Relaxed structures from a DFT study of interstitial Mo in Al2O3 (R-3c)

They can include metastable forms and reference structures, such as a clean host or a free molecule. Learned potentials proposed many of the starting structures, and made any amorphous part.

A periodic cell (Al76MoO114, charge +3, atomic moments summing to 2.8 μB), relaxed in r2SCAN:
191
Lattice="7.1392 9.6176 4.3319 11.8987 -1.3739 -4.3319 -4.7595 10.9915 -4.3319" pbc="T T T"
O 7.86 8.133 -7.589
O 8.043 10.979 -7.581
O 5.479 9.671 -7.491
Al 7.161 9.597 -6.702
Al 7.134 6.865 -6.24
Al 9.526 10.997 -6.244
Al 4.751 10.987 -6.044
O 8.712 4.391 -5.373
O 6.199 5.499 -5.4
O 10.969 5.481 -5.429
O 4.022 6.752 -5.408
O 8.794 6.808 -5.419
O 1.646 8.345 -5.41
O 6.418 8.347 -5.399
O 11.185 8.354 -5.407
O 3.825 9.597 -5.364
O 8.601 9.627 -5.408
O 1.636 10.87 -5.402
O 6.424 10.876 -5.374
O 11.174 10.875 -5.416
O 4.022 12.494 -5.379
O 8.796 12.479 -5.407
O 10.975 13.743 -5.401
O 6.218 13.753 -5.407
O 8.795 15.007 -5.392
Al -0.007 8.241 -4.577
Al 4.764 8.214 -4.566
Al 9.525 8.259 -4.571
Al 2.351 12.37 -4.576
Al 7.157 12.384 -4.572
Al 11.884 12.365 -4.576
Al 7.107 4.141 -4.539
Al 11.923 4.151 -4.544
Al 9.51 16.477 -4.547
Al 4.752 5.492 -4.078
Al 9.507 5.521 -4.072
Al -2.38 9.618 -4.088
Al 2.36 9.597 -4.075
Al 7.162 9.611 -4.076
Al 11.882 9.614 -4.105
Al 9.52 13.746 -4.074
Al 4.75 13.766 -4.09
Al 11.965 1.418 -4.005
Al 11.913 17.804 -4.045
O 7.892 2.837 -3.277
O 10.446 4.12 -3.265
O 0.728 6.98 -3.251
O -1.454 8.261 -3.254
O 5.492 9.49 -3.271
O 3.091 11.107 -3.274
O 12.593 11.095 -3.259
O 5.689 12.379 -3.277
O 3.096 13.637 -3.252
O 15 15.226 -3.253
O 10.253 17.767 -3.254
O 10.297 1.26 -3.165
O 12.66 2.885 -3.203
O 5.68 4.107 -3.247
O 3.105 5.375 -3.239
O 7.86 5.389 -3.218
O 12.632 5.397 -3.242
O 5.485 6.975 -3.235
O 10.252 6.988 -3.249
O 3.297 8.229 -3.239
O 8.064 8.248 -3.232
O 12.851 8.261 -3.247
O 0.726 9.503 -3.236
O 10.25 9.505 -3.248
O -1.657 11.102 -3.242
O 7.878 11.108 -3.243
O 0.914 12.362 -3.245
O 10.436 12.37 -3.241
O -1.657 13.628 -3.239
O 7.867 13.634 -3.238
O 12.619 13.62 -3.236
O 5.482 15.231 -3.244
O 10.252 15.232 -3.237
O 8.065 16.494 -3.242
O 12.825 16.466 -3.236
O 8.042 0.005 -3.14
Al 4.759 10.992 -2.593
Al 4.754 2.741 -2.394
Al 9.525 2.772 -2.387
Al 14.296 2.755 -2.378
Al -2.393 6.943 -2.407
Al 2.374 6.859 -2.406
Al 7.139 6.873 -2.4
Al 11.88 6.861 -2.404
Al -0.008 10.987 -2.409
Al 9.527 10.992 -2.409
Al 14.173 11.017 -2.436
Al 2.366 15.126 -2.43
Al 7.136 15.126 -2.418
Al 11.894 15.105 -2.387
Al 9.492 19.213 -2.368
Al 4.755 -0.005 -1.916
Al 2.401 4.128 -1.908
Al 7.132 4.133 -1.911
Al 11.909 4.128 -1.902
Al -0.004 8.237 -1.932
Al 4.752 8.219 -1.94
Al 9.524 8.242 -1.929
Al 14.193 8.193 -1.902
Al 2.351 12.384 -1.95
Al 7.162 12.373 -1.945
Al 11.878 12.376 -1.919
Mo 16.666 12.409 -1.926
Al -0.006 16.467 -1.918
Al 4.756 16.508 -1.944
Al 9.514 16.475 -1.912
O 6.241 10.956 -1.152
O 4.046 12.29 -1.159
O 4.038 1.481 -1.076
O 1.473 2.697 -1.075
O 6.215 2.75 -1.089
O 4.031 4.006 -1.073
O 8.787 4.016 -1.088
O 1.663 5.602 -1.07
O 6.401 5.616 -1.077
O 11.163 5.61 -1.082
O 15.923 5.628 -1.074
O 13.348 6.85 -1.068
O 3.835 6.874 -1.065
O 8.589 6.886 -1.076
O 1.639 8.111 -1.08
O 11.178 8.13 -1.091
O 6.389 8.153 -1.06
O 15.933 8.221 -1.092
O 3.989 9.725 -1.147
O 8.812 9.729 -1.08
O 13.549 9.724 -1.097
O 1.487 11 -1.059
O 10.984 10.995 -1.077
O 8.785 12.246 -1.064
O 13.597 12.227 -1.095
O 6.394 13.825 -1.07
O 11.17 13.844 -1.068
O 1.63 13.862 -1.096
O 8.59 15.099 -1.08
O 3.802 15.152 -1.116
O 1.634 16.39 -1.083
O 6.411 16.377 -1.101
O 4.022 17.984 -1.092
O 6.215 19.231 -1.084
O -0.57 3.955 -1.013
O 15.799 10.758 -1.007
Al 4.714 13.817 -0.353
Al 2.348 9.574 -0.279
Al 7.19 9.609 -0.275
Al 2.409 1.358 -0.219
Al 4.756 5.49 -0.239
Al 9.511 5.505 -0.248
Al 11.883 9.61 -0.235
Al 9.522 13.733 -0.234
Al 2.387 17.856 -0.231
Al 4.762 10.99 -0.131
Al 4.752 2.748 0.248
Al 2.383 6.858 0.245
Al 7.136 6.86 0.232
Al 11.892 6.867 0.249
Al 16.67 9.589 0.17
Al 9.535 10.99 0.241
Al 2.332 15.144 0.213
Al 7.162 15.13 0.214
Al 14.246 10.969 0.282
O 3.231 13.707 0.986
O 5.478 15.078 0.986
O 5.477 4.234 1.082
O 3.308 5.507 1.104
O 8.056 5.504 1.072
O 5.493 6.746 1.081
O 10.241 6.764 1.075
O 3.105 8.381 1.096
O 7.835 8.366 1.089
O 12.628 8.354 1.079
O 10.436 9.613 1.085
O 5.552 9.67 1.106
O 7.853 10.846 1.099
O 3.243 10.943 1.115
O 12.616 10.874 1.085
O 5.519 12.254 1.105
O 10.236 12.472 1.099
O 8.054 13.743 1.085
Al 4.742 8.143 1.922
Al 9.536 8.236 1.924
Al 7.261 12.365 1.938
Al 4.758 10.933 2.189
Al 7.209 9.547 2.432
O 6.191 8.245 3.248
O 6.281 11.006 3.24
O 8.804 9.503 3.263

A periodic cell (Al76MoO114, charge +5, atomic moments summing to 0.9 μB), relaxed in r2SCAN:
191
Lattice="7.1392 9.6176 4.3319 11.8987 -1.3739 -4.3319 -4.7595 10.9915 -4.3319" pbc="T T T"
O 7.835 8.108 -7.601
O 5.483 9.715 -7.58
O 8.067 10.975 -7.594
Al 7.129 9.642 -6.733
Al 6.998 6.951 -6.259
Al 9.512 10.998 -6.253
Al 4.758 10.981 -6.248
Mo 9.537 5.479 -6.046
O 8.696 4.023 -5.401
O 6.237 5.496 -5.425
O 4.037 6.764 -5.425
O 8.624 6.911 -5.358
O 11.158 8.339 -5.427
O 1.666 8.364 -5.435
O 6.372 8.395 -5.409
O 3.831 9.631 -5.408
O 8.592 9.62 -5.416
O 1.648 10.887 -5.402
O 6.407 10.89 -5.414
O 11.175 10.879 -5.419
O 4.028 12.511 -5.414
O 8.797 12.479 -5.419
O 6.208 13.728 -5.401
O 10.986 13.738 -5.413
O 8.791 14.997 -5.404
Al 0.082 8.313 -4.609
Al 4.736 8.261 -4.559
Al 7.159 12.349 -4.574
Al 2.371 12.377 -4.577
Al 11.884 12.358 -4.577
Al 9.521 16.476 -4.577
Al 7.056 4.1 -4.502
Al 11.964 4.064 -4.503
Al 9.529 8.31 -4.508
Al 11.899 1.342 -4.093
Al 4.732 5.515 -4.095
Al 7.13 9.633 -4.082
Al 11.922 9.632 -4.095
Al -2.408 9.715 -4.071
Al 2.413 9.654 -4.095
Al 4.794 13.683 -4.093
Al 9.528 13.729 -4.096
Al 11.862 17.87 -4.091
O 10.253 1.24 -3.259
O 3.092 5.392 -3.263
O 0.725 7.03 -3.272
O 5.465 6.993 -3.257
O 12.841 8.261 -3.259
O 0.712 9.537 -3.273
O 3.12 11.132 -3.252
O 12.641 11.115 -3.264
O 10.452 12.37 -3.252
O -1.651 13.623 -3.253
O 7.879 13.609 -3.255
O 3.148 13.684 -3.252
O 5.507 15.227 -3.286
O 7.999 16.493 -3.252
O 12.822 16.459 -3.264
O 10.225 17.746 -3.252
O 8.066 0.004 -3.236
O 12.632 2.832 -3.241
O 7.848 2.859 -3.236
O 5.652 4.135 -3.239
O 10.447 4.082 -3.245
O 7.821 5.399 -3.231
O 12.637 5.369 -3.242
O 10.284 7.01 -3.237
O -1.565 8.224 -3.218
O 3.292 8.262 -3.249
O 8.069 8.271 -3.225
O 5.489 9.506 -3.235
O 10.27 9.523 -3.242
O -1.645 11.118 -3.244
O 7.877 11.102 -3.245
O 0.94 12.395 -3.243
O 5.698 12.361 -3.232
O 12.623 13.627 -3.243
O 15.11 15.145 -3.206
O 10.223 15.228 -3.243
Al 9.516 5.499 -2.673
Al 4.737 2.741 -2.408
Al 9.511 2.676 -2.434
Al 14.301 2.733 -2.408
Al 2.408 6.871 -2.403
Al 7.079 6.917 -2.432
Al 11.967 6.903 -2.432
Al 0 11.047 -2.405
Al 4.771 10.985 -2.406
Al 9.527 11.017 -2.41
Al 14.262 10.969 -2.402
Al 2.316 15.107 -2.441
Al 7.183 15.059 -2.444
Al 11.865 15.092 -2.403
Al 9.526 19.249 -2.407
Al 4.76 16.489 -2.174
Al 4.774 0.021 -1.924
Al 2.39 4.126 -1.923
Al 7.062 4.125 -1.909
Al 11.939 4.058 -1.91
Al 14.293 8.247 -1.916
Al 4.752 8.257 -1.916
Al 9.557 8.314 -1.912
Al 0.155 8.359 -1.948
Al 16.667 12.189 -1.947
Al 7.153 12.345 -1.926
Al 2.389 12.353 -1.936
Al 11.898 12.358 -1.922
Al -0.018 16.491 -1.922
Al 9.532 16.5 -1.937
O 8.823 4.135 -1.219
O 11.049 5.572 -1.221
O 8.69 6.782 -1.218
O 4.027 1.484 -1.082
O 1.452 2.75 -1.086
O 6.212 2.757 -1.07
O -0.743 4.038 -1.095
O 4.028 4.009 -1.085
O 1.656 5.613 -1.087
O 6.403 5.626 -1.064
O 15.934 5.602 -1.068
O -0.696 6.934 -1.076
O 3.845 6.873 -1.082
O 13.333 6.85 -1.083
O 6.44 8.122 -1.079
O 11.189 8.131 -1.067
O 15.926 8.12 -1.075
O 1.703 8.153 -1.081
O 4.045 9.733 -1.075
O 8.801 9.734 -1.067
O 13.548 9.722 -1.083
O 15.726 10.942 -1.079
O 1.459 10.987 -1.095
O 6.225 10.995 -1.071
O 10.976 10.996 -1.087
O 4.034 12.242 -1.102
O 13.546 12.247 -1.083
O 8.793 12.262 -1.082
O 1.695 13.866 -1.087
O 6.421 13.885 -1.082
O 11.174 13.858 -1.087
O 8.569 15.143 -1.088
O 1.687 16.357 -1.07
O 6.187 19.223 -1.078
O 3.979 15.202 -0.997
O 6.27 16.451 -0.998
O 4.043 17.808 -0.996
Al 4.787 13.638 -0.272
Al 2.289 17.902 -0.27
Al 2.383 1.397 -0.245
Al 4.735 5.493 -0.239
Al 9.522 5.498 -0.192
Al 2.407 9.636 -0.226
Al 7.153 9.624 -0.244
Al 11.907 9.643 -0.241
Al 16.659 9.589 -0.227
Al 9.54 13.728 -0.246
Al 4.774 16.483 0.133
Al 4.748 2.753 0.236
Al 2.399 6.876 0.248
Al 7.074 6.873 0.241
Al 11.936 6.929 0.241
Al 4.774 10.95 0.238
Al 9.528 11.003 0.235
Al 14.273 10.978 0.249
Al 2.32 15.039 0.258
Al 7.243 15.089 0.255
O 8.055 5.483 1.047
O 10.242 6.773 1.047
O 5.469 4.24 1.083
O 3.296 5.495 1.087
O 5.478 6.751 1.105
O 7.899 8.297 1.082
O 3.107 8.358 1.097
O 12.63 8.372 1.102
O 5.702 9.598 1.081
O 10.457 9.636 1.08
O 3.128 10.882 1.084
O 7.884 10.855 1.09
O 12.629 10.889 1.088
O 5.52 12.475 1.064
O 10.243 12.483 1.08
O 3.343 13.717 1.06
O 8.072 13.73 1.088
O 5.525 15.079 1.103
Al 4.749 8.243 1.927
Al 9.549 8.308 1.891
Al 7.182 12.343 1.927
Al 7.126 9.622 2.397
O 6.208 8.253 3.232
O 8.783 9.466 3.246
O 6.406 11.109 3.239

A periodic cell (Al32MoO48, charge +6), relaxed in r2SCAN:
81
Lattice="-4.7595 -8.2436 0 -9.5189 0 0 -4.7595 -2.7479 -8.6638" pbc="T T T"
Al -14.296 -5.534 -8.483
Al -7.117 -4.154 -8.377
Al -14.311 -8.305 -8.32
Al -9.435 -8.318 -8.28
Al -11.849 -4.089 -8.324
O -13.287 -9.632 -7.627
O -11.129 -8.379 -7.584
O -15.943 -8.348 -7.579
O -8.779 -6.764 -7.567
O -10.977 -5.527 -7.596
O -8.757 -4.25 -7.571
O -6.34 -2.69 -7.577
O -11.129 -2.616 -7.599
O -8.551 -9.69 -7.549
O -13.545 -6.842 -7.508
O -6.226 -5.491 -7.453
O -13.479 -4.283 -7.482
Al -9.48 -2.746 -6.898
Al -11.866 -6.909 -6.708
Al -7.149 -6.904 -6.702
Al -4.717 -2.781 -6.697
Al -16.648 -9.64 -6.239
Al -11.845 -9.619 -6.24
Al -9.521 -5.542 -6.229
Al -14.256 -5.54 -6.046
O -14.964 -9.709 -5.483
O -10.263 -4.041 -5.462
O -8.036 -2.78 -5.487
O -10.226 -9.781 -5.386
O -12.603 -8.195 -5.377
O -7.859 -8.168 -5.394
O -10.425 -6.898 -5.396
O -12.608 -5.671 -5.355
O -7.882 -5.637 -5.357
O -12.767 -2.78 -5.359
O -15.211 -6.89 -5.332
O -5.446 -4.032 -5.335
Al -7.128 -4.134 -4.762
Al -14.265 -8.259 -4.586
Al -9.511 -8.283 -4.578
Al -11.884 -4.186 -4.587
Al -9.524 -2.755 -4.456
Al -7.149 -6.979 -4.104
Al -11.861 -6.916 -4.11
Al -4.691 -2.758 -4.096
O -6.169 -8.295 -3.199
O -10.921 -8.218 -3.23
O -13.494 -7.11 -3.232
O -8.734 -7.003 -3.2
O -11.21 -5.379 -3.219
O -6.375 -5.403 -3.228
O -8.711 -4.1 -3.21
O -3.839 -4.144 -3.185
O -6.448 -2.868 -3.229
O -11.04 -2.83 -3.209
O -8.781 -1.467 -3.193
O -4.046 -1.285 -3.223
Al -9.614 -5.629 -2.464
Al -4.571 -5.648 -2.428
Al -2.447 -1.354 -2.414
Al -7.059 -1.258 -2.413
Al -9.557 -2.776 -2.148
Al -9.477 -8.262 -1.893
Al -14.278 -8.22 -1.867
Al -11.964 -4.16 -1.868
Mo -6.982 -4.217 -1.895
O -12.62 -8.427 -1.068
O -7.801 -8.392 -1.061
O -10.211 -6.732 -1.063
O -5.466 -6.719 -1.085
O -8.011 -5.493 -1.095
O -10.209 -4.137 -1.083
O -7.993 -2.769 -1.091
O -3.066 -2.64 -1.066
O -10.296 -1.499 -1.053
O -5.698 -1.412 -1.071
O -12.831 -5.527 -1.044
O -5.455 -4.17 -1.02
Al -7.051 -6.966 -0.161
Al -11.879 -6.902 -0.218
Al -4.683 -2.671 -0.146

A periodic cell (Al32MoO48, charge +5, atomic moments summing to 0.9 μB), relaxed in r2SCAN:
81
Lattice="-4.7595 -8.2436 0 -9.5189 0 0 -4.7595 -2.7479 -8.6638" pbc="T T T"
Al -14.263 -8.2 -8.431
Al -11.927 -4.061 -8.427
Al -7.072 -4.075 -8.427
O -13.296 -9.532 -7.562
O -15.926 -8.377 -7.559
O -13.598 -6.723 -7.566
O -10.952 -5.526 -7.567
O -13.528 -4.235 -7.558
O -8.797 -4.127 -7.591
O -8.705 -9.515 -7.544
O -11.011 -8.25 -7.536
O -8.76 -6.888 -7.545
O -6.229 -5.441 -7.54
O -11.185 -2.6 -7.548
O -6.395 -2.569 -7.54
Al -6.984 -6.881 -6.788
Al -12.032 -6.861 -6.742
Al -4.752 -2.814 -6.745
Al -9.513 -2.58 -6.743
Al -9.504 -8.262 -6.471
Al -16.594 -9.65 -6.207
Al -11.944 -9.638 -6.209
Al -14.282 -5.451 -6.229
Mo -9.487 -5.354 -6.224
O -14.977 -9.688 -5.389
O -10.224 -9.569 -5.394
O -7.981 -8.157 -5.417
O -12.59 -8.105 -5.411
O -10.331 -6.977 -5.364
O -15.238 -6.851 -5.397
O -12.586 -5.606 -5.416
O -7.867 -5.594 -5.407
O -10.336 -3.903 -5.417
O -5.492 -3.946 -5.394
O -12.847 -2.703 -5.406
O -8.093 -2.743 -5.401
Al -14.257 -8.212 -4.554
Al -11.955 -4.091 -4.518
Al -7.103 -4.005 -4.495
Al -9.494 -8.238 -4.155
Al -4.732 -2.724 -4.05
Al -11.918 -6.853 -4.024
Al -7.078 -6.863 -3.994
Al -9.507 -2.66 -3.997
O -13.566 -6.961 -3.277
O -11.133 -5.366 -3.276
O -6.421 -5.321 -3.287
O -8.591 -4.083 -3.254
O -3.821 -4.094 -3.257
O -6.217 -8.25 -3.248
O -8.723 -6.942 -3.169
O -11.169 -2.838 -3.237
O -6.391 -2.782 -3.241
O -8.763 -1.205 -3.224
O -10.973 -8.178 -3.134
O -4.032 -1.275 -3.131
Al -4.759 -5.469 -2.571
Al -9.503 -5.447 -2.382
Al -2.348 -1.363 -2.372
Al -7.145 -1.333 -2.368
Al -14.27 -8.229 -1.918
Al -11.86 -4.098 -1.917
Al -7.156 -4.079 -1.907
Al -9.503 -8.204 -1.716
O -5.528 -6.732 -1.155
O -12.79 -5.498 -1.141
O -10.235 -4.21 -1.068
O -5.466 -4.183 -1.149
O -7.846 -2.599 -1.057
O -10.426 -1.345 -1.062
O -12.643 -8.3 -1.034
O -7.845 -8.35 -1.021
O -10.211 -6.707 -1.029
O -8.023 -5.446 -1.043
O -3.084 -2.636 -1.034
O -5.696 -1.328 -1.01
Al -4.753 -2.709 -0.392
Al -7.139 -6.855 -0.252
Al -11.858 -6.834 -0.255
Al -9.506 -2.722 -0.249
Al -4.753 -5.493 -0.125

A periodic cell (Al76MoO114, charge +5, atomic moments summing to 0.9 μB), relaxed in r2SCAN:
191
Lattice="7.1392 9.6176 4.3319 11.8987 -1.3739 -4.3319 -4.7595 10.9915 -4.3319" pbc="T T T"
O 7.864 8.124 -7.581
O 8.043 10.966 -7.578
O 5.482 9.681 -7.491
Al 7.161 9.59 -6.695
Al 7.113 6.868 -6.233
Al 9.527 10.998 -6.242
Al 4.748 10.985 -6.035
O 8.695 4.284 -5.42
O 6.205 5.491 -5.397
O 10.936 5.485 -5.428
O 4.025 6.752 -5.409
O 8.785 6.774 -5.4
O 1.643 8.349 -5.412
O 6.415 8.349 -5.398
O 11.179 8.355 -5.407
O 3.82 9.601 -5.369
O 8.599 9.625 -5.41
O 1.633 10.877 -5.408
O 6.422 10.884 -5.378
O 11.176 10.882 -5.419
O 4.021 12.501 -5.386
O 8.788 12.488 -5.422
O 10.976 13.747 -5.403
O 6.213 13.759 -5.413
O 8.792 15.009 -5.403
Al 4.759 8.218 -4.567
Al -0.005 8.257 -4.584
Al 9.524 8.274 -4.566
Al 2.346 12.373 -4.577
Al 7.156 12.388 -4.575
Al 11.885 12.37 -4.577
Al 7.051 4.132 -4.503
Al 11.932 4.227 -4.493
Al 9.511 16.482 -4.549
Al 4.734 5.503 -4.074
Al -2.382 9.64 -4.099
Al 2.359 9.601 -4.079
Al 7.16 9.613 -4.074
Al 11.881 9.62 -4.109
Al 9.522 13.75 -4.079
Al 4.747 13.769 -4.085
Al 11.971 1.38 -3.978
Al 9.513 5.566 -4.029
Al 11.914 17.806 -4.036
O 7.883 2.845 -3.275
O 10.426 4.136 -3.281
O -1.449 8.288 -3.261
O 5.491 9.489 -3.273
O 10.253 9.512 -3.251
O 3.087 11.113 -3.279
O 12.6 11.102 -3.261
O 5.686 12.385 -3.272
O -1.679 13.638 -3.251
O 10.255 17.776 -3.255
O 8.044 0.029 -3.156
O 10.299 1.284 -3.197
O 12.62 2.896 -3.245
O 5.661 4.114 -3.234
O 3.084 5.377 -3.238
O 7.861 5.378 -3.242
O 12.633 5.416 -3.229
O 0.712 6.983 -3.243
O 5.48 6.975 -3.235
O 10.263 7.007 -3.241
O 3.292 8.23 -3.242
O 8.066 8.244 -3.238
O 12.86 8.277 -3.239
O 0.727 9.508 -3.237
O -1.659 11.112 -3.244
O 7.878 11.112 -3.247
O 0.908 12.372 -3.242
O 10.441 12.377 -3.244
O 3.096 13.641 -3.243
O 7.867 13.636 -3.244
O 12.638 13.618 -3.229
O 5.481 15.231 -3.235
O 10.253 15.237 -3.243
O 15.012 15.215 -3.236
O 8.066 16.499 -3.242
O 12.832 16.464 -3.236
Al 4.755 10.988 -2.609
Al 4.73 2.75 -2.382
Al 9.517 2.779 -2.374
Al 14.285 2.762 -2.386
Al 2.367 6.868 -2.407
Al 7.134 6.876 -2.403
Al 11.888 6.885 -2.385
Al -2.391 7.035 -2.416
Al -0.013 10.994 -2.415
Al 9.53 10.994 -2.419
Al 14.144 10.986 -2.41
Al 2.36 15.13 -2.437
Al 7.143 15.131 -2.434
Al 11.891 15.105 -2.387
Al 9.49 19.222 -2.371
Al 2.339 12.38 -1.956
Al 7.171 12.367 -1.955
Al 4.747 0.002 -1.913
Al 2.386 4.145 -1.905
Al 7.123 4.132 -1.889
Al 11.903 4.14 -1.876
Al 4.747 8.215 -1.944
Al 9.525 8.249 -1.925
Al 14.201 8.193 -1.895
Al 0.004 8.256 -1.935
Al 11.871 12.381 -1.921
Mo 16.69 12.48 -1.93
Al -0.009 16.472 -1.916
Al 4.757 16.519 -1.943
Al 9.519 16.484 -1.915
O 3.978 9.719 -1.153
O 4.036 12.279 -1.156
O 4.019 1.492 -1.077
O 1.397 2.732 -1.069
O 6.205 2.752 -1.083
O -0.748 3.998 -1.077
O 4.012 4.013 -1.068
O 8.784 4.022 -1.086
O 1.625 5.604 -1.068
O 6.399 5.618 -1.079
O 11.159 5.618 -1.079
O 15.924 5.646 -1.075
O 3.82 6.872 -1.065
O 8.587 6.884 -1.082
O 13.35 6.858 -1.064
O 1.629 8.109 -1.072
O 11.182 8.138 -1.087
O 6.384 8.153 -1.064
O 15.934 8.274 -1.081
O 8.816 9.733 -1.091
O 13.577 9.738 -1.083
O 1.483 11.001 -1.059
O 6.239 10.964 -1.144
O 10.99 10.998 -1.079
O 8.785 12.25 -1.064
O 13.594 12.228 -1.09
O 6.407 13.83 -1.065
O 11.172 13.846 -1.066
O 1.659 13.862 -1.065
O 8.595 15.102 -1.084
O 3.815 15.152 -1.082
O 1.641 16.395 -1.081
O 6.403 16.371 -1.08
O 4.02 17.991 -1.088
O 6.209 19.239 -1.088
O 15.849 10.867 -1.05
Al 4.734 13.782 -0.442
Al 2.337 9.576 -0.283
Al 7.197 9.601 -0.296
Al 2.399 1.367 -0.22
Al 4.751 5.492 -0.239
Al 9.509 5.512 -0.243
Al 11.881 9.612 -0.228
Al 9.527 13.732 -0.242
Al 2.386 17.87 -0.233
Al 4.753 10.966 -0.141
Al 7.134 6.857 0.23
Al 16.67 9.588 0.169
Al 9.546 10.986 0.224
Al 7.191 15.144 0.19
Al 2.331 15.164 0.203
Al 4.742 2.753 0.253
Al 2.394 6.872 0.252
Al 11.893 6.875 0.257
Al 14.217 10.985 0.319
O 5.466 15.077 1.049
O 5.471 4.235 1.088
O 3.299 5.514 1.104
O 8.057 5.503 1.081
O 5.491 6.747 1.079
O 10.242 6.765 1.08
O 3.11 8.397 1.103
O 7.831 8.362 1.084
O 12.629 8.367 1.077
O 10.432 9.616 1.082
O 5.551 9.689 1.107
O 7.859 10.825 1.076
O 12.595 10.886 1.092
O 3.254 10.967 1.121
O 5.518 12.31 1.112
O 10.206 12.477 1.108
O 3.326 13.692 1.07
O 8.019 13.753 1.1
Al 4.748 8.143 1.917
Al 9.535 8.24 1.916
Al 7.289 12.312 1.87
Al 4.764 10.943 2.179
Al 7.209 9.537 2.422
O 6.184 8.26 3.248
O 6.288 11.04 3.225
O 8.797 9.517 3.258

A periodic cell (Al32MoO48, charge +3, atomic moments summing to 2.8 μB), relaxed in r2SCAN:
81
Lattice="-4.7595 -8.2436 0 -9.5189 0 0 -4.7595 -2.7479 -8.6638" pbc="T T T"
Al -16.622 -9.614 -8.547
Al -14.225 -8.182 -8.364
Al -9.503 -8.238 -8.42
Al -11.85 -4.127 -8.425
Al -7.113 -4.107 -8.416
O -13.354 -9.617 -7.637
O -11.137 -8.366 -7.622
O -8.725 -6.765 -7.63
O -13.521 -6.7 -7.625
O -10.916 -5.489 -7.643
O -6.186 -5.468 -7.574
O -13.515 -4.18 -7.632
O -8.765 -4.226 -7.595
O -6.375 -2.617 -7.605
O -8.582 -9.579 -7.523
O -15.847 -8.35 -7.518
O -11.153 -2.667 -7.511
Al -11.858 -6.853 -6.948
Al -7.103 -6.846 -6.743
Al -9.463 -2.752 -6.743
Al -4.743 -2.743 -6.74
Al -11.863 -9.624 -6.299
Al -14.265 -5.471 -6.288
Al -9.465 -5.483 -6.284
Al -16.619 -9.63 -6.103
O -12.648 -8.137 -5.528
O -10.383 -6.904 -5.519
O -12.586 -5.573 -5.541
O -8.025 -2.725 -5.459
O -14.966 -9.748 -5.393
O -10.234 -9.714 -5.415
O -7.802 -8.124 -5.428
O -15.138 -6.852 -5.406
O -7.838 -5.609 -5.419
O -10.212 -4.041 -5.388
O -5.445 -3.998 -5.43
O -12.805 -2.748 -5.391
Al -14.255 -8.259 -4.606
Al -9.442 -8.259 -4.646
Al -11.889 -4.122 -4.605
Al -7.097 -4.096 -4.623
Al -11.881 -6.882 -4.514
Al -7.085 -6.866 -4.125
Al -4.722 -2.757 -4.104
Al -9.484 -2.72 -4.118
O -11.076 -8.161 -3.261
O -6.159 -8.236 -3.269
O -8.723 -7.133 -3.316
O -13.43 -6.934 -3.258
O -11.305 -5.546 -3.338
O -6.409 -5.376 -3.263
O -8.455 -3.96 -3.297
O -6.329 -2.849 -3.26
O -4.016 -1.284 -3.263
O -8.757 -1.218 -3.256
O -3.804 -4.131 -3.24
O -11.134 -2.902 -3.246
Al -7.118 -1.446 -2.455
Mo -9.444 -5.462 -2.429
Al -4.806 -5.454 -2.449
Al -2.345 -1.369 -2.43
Al -11.91 -6.887 -2.203
Al -14.326 -8.272 -1.93
Al -9.42 -8.327 -1.942
Al -7.062 -4.074 -1.939
Al -11.906 -4.016 -1.903
O -7.82 -8.338 -1.103
O -12.6 -8.21 -1.115
O -10.384 -6.875 -1.113
O -5.427 -6.739 -1.118
O -12.666 -5.578 -1.121
O -5.407 -4.238 -1.102
O -7.836 -2.584 -1.103
O -3.099 -2.589 -1.091
O -10.43 -1.372 -1.099
O -5.678 -1.356 -1.114
O -7.958 -5.435 -1.017
O -10.29 -4.179 -1.014
Al -7.087 -6.876 -0.253
Al -4.721 -2.729 -0.254
Al -9.494 -2.694 -0.242

A periodic cell (Al32MoO48, charge +6), relaxed in HSE06:
81
Lattice="-4.7595 -8.2436 0 -9.5189 0 0 -4.7595 -2.7479 -8.6638" pbc="T T T"
Al -9.574 -8.334 -8.523
Al -11.961 -4.079 -8.522
Al -7.081 -4.139 -8.523
Al -14.299 -8.264 -8.271
O -8.61 -9.628 -7.618
O -11.162 -8.341 -7.568
O -8.688 -6.89 -7.605
O -11.157 -5.567 -7.606
O -6.281 -5.511 -7.568
O -13.563 -4.266 -7.617
O -8.774 -4.091 -7.607
O -11.174 -2.697 -7.568
O -6.444 -2.656 -7.618
O -13.344 -9.608 -7.533
O -15.939 -8.42 -7.532
O -13.613 -6.766 -7.532
Mo -9.54 -5.515 -6.926
Al -4.779 -2.769 -6.878
Al -12.047 -6.992 -6.693
Al -7.009 -6.951 -6.693
Al -9.562 -2.607 -6.694
Al -11.896 -9.665 -6.264
Al -16.712 -9.646 -6.263
Al -14.288 -5.485 -6.263
O -10.256 -9.753 -5.459
O -10.335 -6.806 -5.464
O -8.026 -5.564 -5.466
O -10.257 -4.189 -5.466
O -5.515 -4.022 -5.459
O -12.848 -2.781 -5.459
O -15.047 -9.777 -5.385
O -12.617 -8.161 -5.386
O -7.884 -8.143 -5.368
O -15.232 -6.861 -5.384
O -12.639 -5.641 -5.368
O -8.095 -2.772 -5.369
Al -14.298 -8.265 -4.567
Al -9.544 -8.335 -4.598
Al -11.977 -4.105 -4.597
Al -7.098 -4.114 -4.597
Al -9.54 -5.518 -4.391
Al -4.78 -2.77 -4.319
Al -7.088 -6.953 -4.037
Al -12.008 -6.923 -4.038
Al -9.521 -2.676 -4.037
O -6.218 -8.296 -3.25
O -10.952 -8.227 -3.292
O -13.604 -7.002 -3.25
O -8.833 -6.866 -3.298
O -11.061 -5.452 -3.297
O -6.486 -5.385 -3.291
O -8.722 -4.231 -3.3
O -11.179 -2.938 -3.292
O -8.793 -1.252 -3.25
O -3.919 -4.061 -3.192
O -6.327 -2.868 -3.191
O -4.091 -1.378 -3.19
Al -4.817 -5.56 -2.443
Al -2.344 -1.408 -2.443
Al -7.176 -1.342 -2.443
Al -9.538 -5.519 -2.053
Al -14.298 -8.265 -1.909
Al -9.561 -8.228 -1.882
Al -7.182 -4.182 -1.882
Al -11.873 -4.145 -1.883
Al -4.778 -2.77 -1.788
O -12.633 -8.356 -1.111
O -7.895 -8.369 -1.126
O -5.535 -6.78 -1.112
O -12.829 -5.517 -1.125
O -5.508 -4.274 -1.144
O -7.894 -2.671 -1.127
O -3.111 -2.651 -1.144
O -10.448 -1.419 -1.112
O -5.717 -1.387 -1.143
O -10.257 -6.795 -1.009
O -8.074 -5.502 -1.008
O -10.284 -4.26 -1.008
Al -11.933 -6.877 -0.234
Al -7.164 -6.911 -0.234
Al -9.519 -2.765 -0.234
